Relaxed structures: CdHg4S2Se3

In CdHg4S2Se3, a fraction x of the Cd atoms was replaced by Zn. Every composition used one cell of 20 atoms with 2 of these sites, and the atoms and the lattice relaxed.

ZnCdHg8S4Se6 (C222), relaxed in PBEsol (VASP) (doubtful: it relaxed to a cell whose proportions differ from the given one's by over 8%):
{"group": "C222", "cell": {"a": 5.976, "b": 29.936, "c": 5.975}, "sites": [["Cd", "2d", 0, 0, 0.5], ["Hg", "4g", 0, 0.0903, 0], ["Hg", "4g", 0, 0.3056, 0], ["Hg", "4h", 0, 0.1989, 0.5], ["Hg", "4h", 0, 0.4103, 0.5], ["S", "8l", 0.2362, 0.4581, 0.2356], ["Se", "4k", 0.25, 0.25, 0.2422], ["Se", "8l", 0.246, 0.1434, 0.7448], ["Zn", "2b", 0, 0.5, 0]]}

ZnHg4S2Se3 (F222), relaxed in r2SCAN (VASP):
{"group": "F222", "cell": {"a": 5.933, "b": 5.936, "c": 30.298}, "sites": [["Hg", "8g", 0, 0, 0.0875], ["Hg", "8g", 0, 0, 0.3042], ["S", "8h", 0.25, 0.25, 0.5381], ["Se", "4d", 0.25, 0.25, 0.75], ["Se", "8h", 0.25, 0.25, 0.1417], ["Zn", "4b", 0, 0, 0.5]]}

ZnHg4S2Se3 (started in F222), relaxed in PBEsol (VASP) (doubtful: it relaxed to a cell whose proportions differ from the given one's by over 8%):
{"group": "I-4m2", "cell": {"a": 4.172, "c": 29.982}, "sites": [["Hg", "4e", 0, 0, 0.0875], ["Hg", "4e", 0, 0, 0.3042], ["S", "4f", 0, 0.5, 0.0383], ["Se", "2c", 0, 0.5, 0.25], ["Se", "4f", 0, 0.5, 0.6417], ["Zn", "2b", 0, 0, 0.5]]}
